Relaxed structures: CoP2O7

One point defect at a time was put into CoP2O7: O vacancy (site 1 of 4); P vacancy; Co-on-P antisite. The perfect cell has 30 atoms. Its lattice was held, and the atoms relaxed.

A neutral O vacancy (site 1 of 4) in CoP2O7 (C2), 30-atom cell, spin-polarized, relaxed in r2SCAN:
{"group": "C2", "cell": {"a": 12.237, "b": 7.787, "c": 7.103, "beta": 95.91}, "sites": [["Co", "2a", 0, 0.9909, 0], ["Co", "4c", 0.1551, 0.478, 0.6334], ["O", "4c", 0.0275, 0.5227, 0.7573], ["O", "4c", 0.0318, 0.8258, 0.1856], ["O", "4c", 0.0453, 0.1653, 0.1778], ["O", "4c", 0.121, 0.6695, 0.4612], ["O", "4c", 0.1489, 0.0043, 0.9111], ["O", "4c", 0.1508, 0.3332, 0.4205], ["O", "4c", 0.155, 0.5816, 0.1222], ["O", "4c", 0.1923, 0.0167, 0.4049], ["O", "4c", 0.1993, 0.3106, 0.8268], ["O", "4c", 0.2492, 0.6946, 0.8466], ["P", "4c", 0.0667, 0.6517, 0.2628], ["P", "4c", 0.1537, 0.1775, 0.2989], ["P", "4c", 0.23, 0.1498, 0.9301]]}

A neutral O vacancy (site 1 of 4) in CoP2O7 (C2), 30-atom cell, spin-polarized, relaxed in PBEsol (doubtful):
{"group": "C2", "cell": {"a": 11.903, "b": 7.594, "c": 6.822, "beta": 96.18}, "sites": [["Co", "2a", 0, 0.9935, 0], ["Co", "4c", 0.1561, 0.4895, 0.643], ["O", "4c", 0.0285, 0.5166, 0.7668], ["O", "4c", 0.0356, 0.8325, 0.1944], ["O", "4c", 0.0356, 0.1645, 0.1795], ["O", "4c", 0.1185, 0.6745, 0.4802], ["O", "4c", 0.1365, 0.336, 0.4295], ["O", "4c", 0.1431, 0.9946, 0.908], ["O", "4c", 0.1597, 0.5714, 0.1299], ["O", "4c", 0.1933, 0.0134, 0.4242], ["O", "4c", 0.198, 0.3183, 0.8271], ["O", "4c", 0.249, 0.1945, 0.1598], ["P", "4c", 0.0675, 0.652, 0.2652], ["P", "4c", 0.1476, 0.1744, 0.3087], ["P", "4c", 0.2244, 0.1477, 0.9269]]}

A neutral P vacancy in CoP2O7 (C2), 30-atom cell, spin-polarized, relaxed in r2SCAN:
29
Lattice="-5.6399 0 -4.3182 -4.2004 3.8935 4.4489 4.2004 3.8935 -4.4489" pbc="T T T"
O -3.08 2.474 -5.61
O -3.244 5.213 -5.628
O -0.76 3.602 -5.101
Co -2.452 3.704 -4.274
Co -5.617 7.714 -4.229
O -4.174 3.649 -3.524
O 2.563 3.884 -3.433
O -1.95 4.955 -3.381
O -1.845 2.402 -3.078
O -4.892 1.274 -3.005
O -5.052 6.429 -3.023
P 1.895 2.715 -2.63
P -4.696 2.674 -2.464
O 0.425 3.277 -2.409
O -6.128 3.311 -2.084
O -2.892 7.42 -1.98
P -0.942 2.655 -1.813
P -7.578 2.744 -1.748
P -4.246 6.69 -1.722
O -3.729 5.291 -1.359
O -0.606 1.346 -1.163
O -3.899 2.615 -1.149
O -1.506 3.743 -0.923
O -0.571 6.575 -0.899
O -8.111 3.708 -0.668
Co -3.224 4.026 -0.041
O -4.653 4.183 0.705
O -2.311 5.34 0.991
O -2.756 2.69 1.286

A neutral P vacancy in CoP2O7 (C2), 30-atom cell, spin-polarized, relaxed in PBEsol (doubtful):
29
Lattice="-5.4289 0 -4.1312 -4.0927 3.7972 4.3209 4.0927 3.7972 -4.3209" pbc="T T T"
O -2.805 2.472 -5.409
O -3.001 5.09 -5.311
O -0.566 3.652 -4.9
Co -2.259 3.76 -4.135
O 2.395 3.752 -3.541
O -3.983 3.645 -3.408
O -1.727 4.92 -3.108
O -1.775 2.362 -3.026
O -4.836 1.27 -2.941
O -4.927 6.245 -2.907
P 1.852 2.677 -2.577
P -4.531 2.635 -2.385
O 0.427 3.299 -2.244
O -2.709 7.205 -2.077
O -5.903 3.349 -1.955
P -0.923 2.6 -1.733
P -4.001 6.542 -1.66
P -7.294 2.682 -1.555
O -0.594 1.227 -1.212
O -3.755 5.104 -1.172
O -3.725 2.454 -1.079
O -0.483 6.289 -1.017
O -1.47 3.635 -0.764
O -7.829 3.727 -0.546
Co -0.012 7.478 -0.004
Co -3.208 3.839 0.069
O -4.68 3.923 0.756
O -2.349 5.09 1.119
O -2.721 2.506 1.301

A neutral Co-on-P antisite in CoP2O7 (C2), 30-atom cell, spin-polarized, relaxed in r2SCAN:
30
Lattice="-5.6399 0 -4.3182 -4.2004 3.8935 4.4489 4.2004 3.8935 -4.4489" pbc="T T T"
O -3 2.566 -5.651
O -3.132 5.226 -5.466
O -0.782 3.79 -5.178
Co -2.421 3.847 -4.352
Co -5.636 7.754 -4.29
O 2.531 3.832 -3.581
O -4.121 3.715 -3.513
O -1.793 2.503 -3.165
O -1.811 5.151 -3.225
O -4.971 1.351 -3.133
O -5.084 6.48 -3.061
P 1.914 2.735 -2.671
P -4.691 2.696 -2.519
Co -1.416 6.643 -2.508
O 0.454 3.328 -2.36
O -6.062 3.334 -1.985
O -2.969 7.404 -2.026
P -0.929 2.667 -1.879
P -4.325 6.673 -1.72
P -7.498 2.716 -1.625
O -0.667 1.308 -1.277
O -3.825 2.552 -1.256
O -4.074 5.318 -1.127
O -0.514 6.448 -1.063
O -1.504 3.712 -0.917
O -8.119 3.766 -0.693
Co -3.184 3.805 0.009
O -4.756 3.745 0.85
O -2.435 5.297 1.085
O -2.596 2.567 1.366

A neutral Co-on-P antisite in CoP2O7 (C2), 30-atom cell, spin-polarized, relaxed in r2SCAN+rVV10:
30
Lattice="-5.6107 0 -4.2981 -4.1909 3.8729 4.4443 4.1909 3.8729 -4.4443" pbc="T T T"
O -2.971 2.544 -5.633
O -3.112 5.194 -5.442
O -0.767 3.782 -5.153
Co -2.403 3.826 -4.336
Co -5.606 7.709 -4.27
O 2.528 3.819 -3.582
O -4.107 3.704 -3.503
O -1.787 2.478 -3.159
O -1.804 5.126 -3.204
O -4.957 1.339 -3.111
O -5.063 6.439 -3.046
P 1.914 2.717 -2.672
P -4.671 2.687 -2.507
Co -1.403 6.62 -2.503
O 0.457 3.313 -2.361
O -6.038 3.328 -1.964
O -2.954 7.384 -2.014
P -0.922 2.648 -1.873
P -4.303 6.646 -1.704
P -7.47 2.702 -1.606
O -0.656 1.285 -1.281
O -3.8 2.532 -1.248
O -4.051 5.29 -1.117
O -0.508 6.393 -1.06
O -1.487 3.691 -0.905
O -8.088 3.755 -0.672
Co -3.171 3.784 0.011
O -4.747 3.74 0.838
O -2.422 5.258 1.083
O -2.599 2.544 1.369
